Relaxed structures from a DFT study of a vacancy on P's site in BP (F-43m)

They can include metastable forms, forms that only their symmetry keeps from distorting, and reference structures, such as a clean host or a free molecule. Many lattices were held, and may come from another functional.

A supercell with the defect (32 B and 31 P atoms, charge +1), relaxed in r2SCAN:
63
Lattice="0 9.0641 0 -9.0641 0 0 0 0 9.0641" pbc="T T T"
B -4.528 0.001 0.001
B -2.272 2.264 0.001
B 0.001 4.536 0.001
B -6.801 6.793 0.001
P -3.4 1.132 1.132
P -5.676 3.389 1.149
P -1.125 3.389 1.115
P -7.932 5.664 1.132
P -3.4 5.664 1.132
P -5.675 7.94 1.115
P -1.124 7.94 1.149
B -2.272 0.001 2.264
B -4.528 2.264 2.264
B -6.801 4.536 2.264
B -2.268 4.532 2.269
B -4.532 6.796 2.269
B 0.001 6.793 2.264
B -0.096 2.36 2.361
B -6.704 8.969 2.36
P -5.675 1.149 3.389
P -1.125 1.115 3.389
P -7.915 3.389 3.389
P -3.399 3.398 3.398
P -5.667 5.666 3.398
P -1.133 5.663 3.398
P -7.949 7.94 3.389
P -3.401 7.931 3.398
B 0.001 0.001 4.536
B -6.801 2.264 4.536
B -2.268 2.269 4.533
B -4.533 4.532 4.532
B -0.005 4.532 4.533
B -6.795 6.796 4.532
B -2.267 6.797 4.532
B -4.532 9.06 4.532
P -7.932 1.132 5.664
P -3.4 1.132 5.664
P -5.667 3.398 5.666
P -1.133 3.398 5.663
P -7.932 5.664 5.664
P -3.4 5.664 5.664
P -5.667 7.931 5.663
P -1.133 7.931 5.666
B -6.801 0.001 6.793
B -4.532 2.269 6.796
B 0.001 2.264 6.793
B -6.795 4.532 6.796
B -2.267 4.532 6.797
B -4.533 6.797 6.797
B -0.005 6.796 6.796
B -2.268 9.06 6.796
P -5.675 1.115 7.94
P -1.124 1.149 7.94
P -7.949 3.389 7.94
P -3.401 3.398 7.931
P -5.667 5.663 7.931
P -1.133 5.666 7.931
P -7.915 7.94 7.94
P -3.398 7.931 7.931
B -6.705 2.36 8.969
B -0.095 8.969 8.969
B -4.532 4.532 9.06
B -2.268 6.796 9.06

A supercell with the defect (108 B and 107 P atoms, charge +1), relaxed in r2SCAN:
215
Lattice="0 13.5962 0 -13.5962 0 0 0 0 13.5962" pbc="T T T"
B -9.058 0.002 0.001
B -4.533 0 0
B -6.797 2.266 0
B -2.271 2.265 0.001
B -13.594 4.538 0.001
B -4.532 4.532 -0.001
B -11.33 6.8 0
B -6.798 6.798 -0.001
B -2.266 6.799 0
B -9.064 9.064 -0.001
B -4.532 9.065 -0.001
B 0 9.063 0
B -11.331 11.325 0.001
B -6.797 11.331 0
P -7.928 1.133 1.133
P -3.402 1.133 1.133
P -5.665 3.399 1.133
P -1.122 3.388 1.117
P -12.463 5.668 1.133
P -7.932 5.665 1.136
P -3.399 5.665 1.13
P -10.197 7.931 1.133
P -5.666 7.931 1.132
P -1.134 7.931 1.133
P -12.463 10.195 1.133
P -7.931 10.197 1.13
P -3.399 10.197 1.136
P -10.208 12.474 1.117
P -5.665 12.462 1.133
P -1.123 12.474 1.148
P -10.207 3.389 1.151
B -6.797 0 2.266
B -2.271 0.002 2.264
B -9.058 2.265 2.264
B -4.533 2.266 2.266
B -11.332 4.538 2.264
B -6.798 4.532 2.266
B -2.267 4.534 2.27
B -9.064 6.799 2.266
B -4.532 6.798 2.267
B 0 6.799 2.266
B -11.33 9.063 2.266
B -6.798 9.064 2.267
B -2.266 9.064 2.266
B -13.594 11.326 2.264
B -9.063 11.329 2.27
B -4.532 11.33 2.266
B -0.091 2.359 2.357
B -11.237 13.505 2.357
P -10.208 1.149 3.388
P -5.665 1.133 3.4
P -1.123 1.118 3.389
P -12.447 3.388 3.388
P -7.93 3.4 3.4
P -3.398 3.396 3.398
P -10.196 5.666 3.4
P -5.665 5.665 3.399
P -1.131 5.664 3.397
P -12.463 7.931 3.4
P -7.932 7.931 3.399
P -3.399 7.931 3.399
P -10.2 10.198 3.398
P -5.665 10.197 3.399
P -1.134 10.196 3.4
P -12.478 12.474 3.389
P -7.932 12.465 3.397
P -3.4 12.462 3.4
B -13.594 0.002 4.537
B -4.532 0 4.532
B -11.331 2.265 4.537
B -6.797 2.266 4.532
B -2.267 2.268 4.533
B -9.064 4.532 4.532
B -4.531 4.532 4.532
B -0.003 4.534 4.533
B -11.33 6.799 4.532
B -6.798 6.798 4.533
B -2.266 6.798 4.532
B -9.064 9.065 4.532
B -4.532 9.064 4.532
B 0 9.064 4.532
B -11.328 11.329 4.533
B -6.798 11.33 4.532
B -2.266 11.33 4.532
B -9.063 13.593 4.533
P -12.463 1.133 5.668
P -7.931 1.136 5.665
P -3.399 1.13 5.665
P -10.196 3.4 5.666
P -5.665 3.399 5.666
P -1.131 3.396 5.664
P -12.46 5.665 5.665
P -7.931 5.665 5.666
P -3.398 5.664 5.665
P -10.197 7.931 5.666
P -5.665 7.931 5.665
P -1.133 7.931 5.665
P -12.466 10.197 5.665
P -7.932 10.198 5.665
P -3.4 10.196 5.666
P -10.2 12.465 5.664
P -5.665 12.463 5.665
P -1.134 12.462 5.666
B -11.33 0 6.799
B -2.266 0 6.798
B -9.064 2.267 6.798
B -4.532 2.267 6.798
B 0 2.266 6.799
B -11.329 4.532 6.798
B -6.798 4.532 6.798
B -2.266 4.532 6.798
B -9.064 6.798 6.798
B -4.532 6.798 6.798
B -0.001 6.798 6.798
B -11.329 9.065 6.798
B -6.798 9.064 6.798
B -2.266 9.064 6.798
B -9.064 11.33 6.798
B -4.532 11.33 6.798
B 0 11.33 6.798
B -6.798 13.595 6.798
P -10.197 1.133 7.931
P -5.666 1.134 7.932
P -1.134 1.133 7.931
P -12.463 3.399 7.931
P -7.931 3.399 7.932
P -3.4 3.399 7.931
P -10.197 5.665 7.932
P -5.665 5.665 7.931
P -1.133 5.665 7.931
P -12.462 7.931 7.932
P -7.931 7.931 7.931
P -3.399 7.931 7.931
P -10.197 10.197 7.931
P -5.665 10.197 7.931
P -1.133 10.197 7.932
P -12.463 12.462 7.931
P -7.932 12.463 7.931
P -3.399 12.463 7.932
B -9.064 0 9.064
B 0 0 9.063
B -11.33 2.266 9.063
B -6.798 2.267 9.065
B -2.266 2.266 9.063
B -9.064 4.532 9.065
B -4.532 4.532 9.064
B 0 4.532 9.064
B -11.329 6.798 9.065
B -6.798 6.798 9.064
B -2.267 6.798 9.064
B -9.064 9.064 9.064
B -4.532 9.064 9.064
B -0.001 9.064 9.064
B -11.33 11.331 9.063
B -6.798 11.33 9.064
B -2.266 11.33 9.064
B -4.532 13.595 9.064
P -12.463 1.133 10.194
P -7.932 1.13 10.198
P -3.399 1.136 10.197
P -10.199 3.397 10.199
P -5.666 3.399 10.197
P -1.134 3.4 10.196
P -12.466 5.665 10.198
P -7.932 5.664 10.198
P -3.4 5.665 10.197
P -10.197 7.93 10.197
P -5.665 7.931 10.197
P -1.133 7.931 10.198
P -12.46 10.197 10.197
P -7.931 10.196 10.197
P -3.398 10.198 10.198
P -10.196 12.462 10.196
P -5.665 12.463 10.198
P -1.131 12.465 10.198
B -11.332 0.002 11.324
B -6.798 0 11.33
B -13.594 2.265 11.324
B -9.063 2.269 11.329
B -4.532 2.267 11.33
B -11.327 4.534 11.329
B -6.799 4.532 11.33
B -2.266 4.532 11.33
B -9.064 6.798 11.33
B -4.532 6.798 11.33
B 0 6.799 11.33
B -11.329 9.064 11.33
B -6.798 9.064 11.33
B -2.266 9.065 11.33
B -9.064 11.33 11.33
B -4.531 11.33 11.33
B -0.003 11.329 11.329
B -2.267 13.593 11.329
P -10.207 1.116 12.473
P -5.665 1.133 12.463
P -1.122 1.149 12.474
P -12.481 3.389 12.473
P -7.933 3.397 12.466
P -3.4 3.4 12.462
P -10.199 5.664 12.466
P -5.666 5.665 12.463
P -1.134 5.666 12.462
P -12.463 7.931 12.463
P -7.931 7.93 12.463
P -3.4 7.931 12.463
P -10.196 10.196 12.462
P -5.665 10.197 12.463
P -1.131 10.198 12.466
P -12.447 12.474 12.474
P -7.93 12.462 12.462
P -3.398 12.465 12.466
B -11.236 2.361 13.502
B -0.091 13.505 13.503
B -9.063 4.534 13.593
B -2.267 11.329 13.594

A supercell with the defect (32 B and 31 P atoms, charge +1), relaxed in HSE06 with r2SCAN's correction to the forces for the k-mesh:
63
Lattice="0 9.0329 0 -9.0329 0 0 0 0 9.0329" pbc="T T T"
B -4.51 0.003 -0.001
B -2.262 2.259 0
B -9.03 4.523 -0.001
B -6.774 6.77 0
P -3.389 1.128 1.13
P -5.656 3.377 1.148
P -1.122 3.378 1.111
P -7.905 5.644 1.13
P -3.389 5.644 1.13
P -5.655 7.911 1.111
P -1.122 7.911 1.149
B -2.262 0.003 2.256
B -4.51 2.259 2.255
B -0.084 2.345 2.342
B -6.774 4.523 2.255
B -2.257 4.518 2.26
B -9.03 6.771 2.256
B -4.515 6.776 2.26
B -6.688 8.949 2.342
P -5.655 1.148 3.38
P -1.122 1.109 3.38
P -7.885 3.378 3.38
P -3.387 3.385 3.388
P -5.647 5.646 3.388
P -1.13 5.642 3.388
P -7.924 7.911 3.38
P -3.391 7.903 3.388
B -9.03 0.003 4.52
B -6.774 2.259 4.521
B -2.257 2.263 4.515
B -4.515 4.518 4.515
B -0.002 4.518 4.515
B -6.77 6.776 4.515
B -2.257 6.776 4.515
B -4.515 9.031 4.515
P -7.905 1.128 5.647
P -3.389 1.128 5.647
P -5.647 3.385 5.649
P -1.13 3.385 5.645
P -7.905 5.644 5.647
P -3.389 5.644 5.647
P -5.647 7.903 5.645
P -1.13 7.903 5.649
B -6.774 0.003 6.768
B -9.03 2.259 6.768
B -4.515 2.263 6.774
B -6.77 4.517 6.774
B -2.257 4.518 6.773
B -4.515 6.776 6.773
B -0.002 6.776 6.773
B -2.257 9.031 6.773
P -5.656 1.11 7.914
P -1.122 1.148 7.914
P -7.923 3.377 7.914
P -3.391 3.385 7.906
P -5.647 5.642 7.906
P -1.13 5.646 7.906
P -7.885 7.911 7.914
P -3.387 7.903 7.906
B -0.084 8.949 8.946
B -6.692 2.341 8.95
B -4.515 4.517 9.029
B -2.257 6.776 9.028

A supercell with the defect (32 B and 31 P atoms, charge +1), relaxed in PBEsol with r2SCAN's correction to the forces for the k-mesh:
63
Lattice="0 9.0421 0 -9.0421 0 0 0 0 9.0421" pbc="T T T"
B -4.514 0.002 -0.001
B -2.265 2.261 -0.001
B -9.04 4.528 -0.001
B -6.781 6.777 -0.001
P -3.392 1.129 1.132
P -1.121 3.379 1.113
P -7.913 5.65 1.132
P -3.392 5.65 1.132
P -5.663 7.921 1.113
P -5.663 3.379 1.151
P -1.121 7.921 1.151
B -2.265 0.002 2.258
B -4.514 2.261 2.258
B -0.079 2.343 2.34
B -6.781 4.528 2.258
B -2.259 4.522 2.262
B -9.04 6.777 2.258
B -4.52 6.784 2.262
B -6.699 8.963 2.34
P -5.663 1.148 3.381
P -1.121 1.11 3.381
P -7.894 3.379 3.381
P -3.389 3.389 3.391
P -1.131 5.647 3.391
P -5.654 5.653 3.391
P -7.932 7.921 3.381
P -3.395 7.911 3.391
B -9.04 0.002 4.526
B -6.781 2.261 4.526
B -2.259 2.265 4.519
B -4.519 4.523 4.52
B -0.002 4.522 4.519
B -6.777 6.784 4.519
B -2.259 6.783 4.52
B -4.52 9.04 4.519
P -1.131 3.389 5.65
P -5.654 7.911 5.65
P -7.913 1.129 5.653
P -3.392 1.129 5.653
P -5.654 3.389 5.656
P -7.913 5.65 5.653
P -3.392 5.65 5.653
P -1.131 7.911 5.656
B -6.781 0.002 6.774
B -9.04 2.261 6.774
B -4.52 2.265 6.781
B -6.777 4.522 6.781
B -2.259 4.523 6.78
B -4.519 6.783 6.78
B -0.002 6.784 6.781
B -2.259 9.04 6.781
P -5.663 1.11 7.924
P -1.121 1.148 7.924
P -7.932 3.379 7.924
P -3.395 3.389 7.914
P -5.654 5.647 7.914
P -1.131 5.653 7.914
P -7.894 7.921 7.924
P -3.389 7.911 7.914
B -6.699 2.343 8.96
B -4.52 4.522 9.038
B -2.259 6.784 9.038
B -0.079 8.963 8.96
